Relaxed structures: TaFeB

Films of TaFeB with (10-10) faces were cut to different thicknesses. Each has the bulk's composition, and bare surfaces. The in-plane lattice was held at the bulk's, and all atoms relaxed.

TaFeB (P-62m), relaxed in PBEsol:
{"group": "P-62m", "cell": {"a": 5.906, "c": 3.176}, "sites": [["B", "1a", 0, 0, 0], ["B", "2d", "1/3", "2/3", 0.5], ["Fe", "3g", 0, 0.7608, 0.5], ["Ta", "3f", 0, 0.4111, 0]]}

The (10-10) surface of TaFeB (P-62m), 5.1 Å film, spin-polarized, relaxed in PBEsol:
9
Lattice="5.9056 0 0 0 3.1755 0 0 0 17.2047" pbc="T T F"
Ta 4.254 0 6.587
B 5.825 1.588 7.044
Fe 2.252 1.588 7.324
Ta 0.543 0 8.602
B 2.948 0 8.602
Fe 4.328 1.588 8.602
Fe 2.252 1.588 9.881
B 5.825 1.588 10.161
Ta 4.254 0 10.618

The (10-10) surface of TaFeB (P-62m), 10.2 Å film, spin-polarized, relaxed in PBEsol:
18
Lattice="5.9056 0 0 0 3.1755 0 0 0 22.319" pbc="T T F"
Ta 4.283 0 6.586
B 5.849 1.588 7.039
Fe 2.243 1.588 7.341
B 2.942 0 8.531
Ta 0.534 0 8.618
Fe 4.348 1.588 8.617
Fe 2.243 1.588 9.82
B 5.888 1.588 10.309
Ta 4.151 0 10.705
Ta 1.198 0 11.614
B 2.935 1.588 12.01
Fe 5.196 1.588 12.498
Ta 3.487 0 13.701
Fe 1.395 1.588 13.702
B 5.895 0 13.788
Fe 5.196 1.588 14.978
B 2.896 1.588 15.28
Ta 1.33 0 15.733

The (10-10) surface of TaFeB (P-62m), 15.3 Å film, spin-polarized, relaxed in PBEsol:
27
Lattice="5.9056 0 0 0 3.1755 0 0 0 27.4333" pbc="T T F"
Ta 4.287 0 6.584
B 5.851 1.588 7.039
Fe 2.251 1.588 7.341
B 2.947 0 8.531
Ta 0.538 0 8.615
Fe 4.352 1.588 8.62
Fe 2.246 1.588 9.823
B 5.891 1.588 10.306
Ta 4.152 0 10.699
Ta 1.207 0 11.609
B 2.946 1.588 12.01
Fe 5.191 1.588 12.495
Ta 3.469 0 13.717
B 5.898 0 13.717
Fe 1.403 1.588 13.717
Fe 5.191 1.588 14.938
B 2.946 1.588 15.423
Ta 1.207 0 15.824
Ta 4.152 0 16.734
B 5.891 1.588 17.127
Fe 2.246 1.588 17.61
Ta 0.538 0 18.818
Fe 4.352 1.588 18.813
B 2.947 0 18.902
Fe 2.251 1.588 20.092
B 5.851 1.588 20.394
Ta 4.287 0 20.849

The (10-10) surface of TaFeB (P-62m), 20.5 Å film, relaxed in PBEsol (doubtful: the cells may be in different spin or electronic states, so their differences needn't come from the stated change):
36
Lattice="5.9056 0 0 0 3.1755 0 0 0 32.5476" pbc="T T F"
Ta 4.282 0 6.588
B 5.854 1.588 7.037
Fe 2.253 1.588 7.352
B 2.943 0 8.527
Ta 0.541 0 8.615
Fe 4.357 1.588 8.623
Fe 2.249 1.588 9.823
B 5.894 1.588 10.309
Ta 4.154 0 10.698
Ta 1.211 0 11.608
B 2.949 1.588 12.01
Fe 5.193 1.588 12.496
Ta 3.472 0 13.716
B 5.9 0 13.714
Fe 1.407 1.588 13.719
Fe 5.194 1.588 14.942
B 2.947 1.588 15.421
Ta 1.207 0 15.818
Ta 4.16 0 16.73
B 5.899 1.588 17.127
Fe 2.241 1.588 17.606
Ta 0.519 0 18.832
B 2.947 0 18.833
Fe 4.359 1.588 18.829
Fe 2.241 1.588 20.051
B 5.902 1.588 20.537
Ta 4.164 0 20.939
Ta 1.202 0 21.85
B 2.941 1.588 22.239
Fe 5.201 1.588 22.725
Ta 3.494 0 23.932
Fe 1.405 1.588 23.924
B 5.896 0 24.021
Fe 5.206 1.588 25.196
B 2.902 1.588 25.511
Ta 1.33 0 25.96
